Relaxed structures: TaNb3

Films of TaNb3 with (110) faces were cut to different thicknesses. Each has the bulk's composition, and bare surfaces. The in-plane lattice was held at the bulk's, and all atoms relaxed.

The (110) surface of TaNb3 (Fm-3m), 4.6 Å film, relaxed in PBEsol (VASP):
8
Lattice="6.5469 0 0 0 4.6293 0 0 0 15.3142" pbc="T T F"
Nb 1.642 0 6.562
Nb 4.905 0 6.562
Nb 0 2.315 6.617
Ta 3.273 2.315 6.632
Ta 0 0 8.682
Nb 3.273 0 8.697
Nb 1.632 2.315 8.752
Nb 4.915 2.315 8.752

The (110) surface of TaNb3 (Fm-3m), 6.9 Å film, relaxed in PBEsol (VASP):
12
Lattice="6.5469 0 0 0 4.6293 0 0 0 17.6284" pbc="T T F"
Nb 1.637 0 6.544
Nb 4.91 0 6.544
Nb 0 2.315 6.576
Ta 3.273 2.315 6.584
Ta 0 0 8.814
Nb 3.273 0 8.814
Nb 1.64 2.315 8.814
Nb 4.907 2.315 8.814
Ta 3.273 2.315 11.045
Nb 1.637 0 11.085
Nb 4.91 0 11.085
Nb 0 2.315 11.053

The (110) surface of TaNb3 (Fm-3m), 9.3 Å film, relaxed in PBEsol (VASP):
16
Lattice="6.5469 0 0 0 4.6293 0 0 0 19.9426" pbc="T T F"
Nb 1.642 0 6.58
Nb 4.905 0 6.58
Nb 0 2.315 6.605
Ta 3.273 2.315 6.611
Ta 0 0 8.8
Nb 3.273 0 8.802
Nb 1.636 2.315 8.804
Nb 4.911 2.315 8.804
Nb 1.637 0 11.139
Nb 4.909 0 11.139
Nb 0 2.315 11.141
Ta 3.273 2.315 11.143
Ta 0 0 13.331
Nb 3.273 0 13.338
Nb 1.632 2.315 13.362
Nb 4.915 2.315 13.362
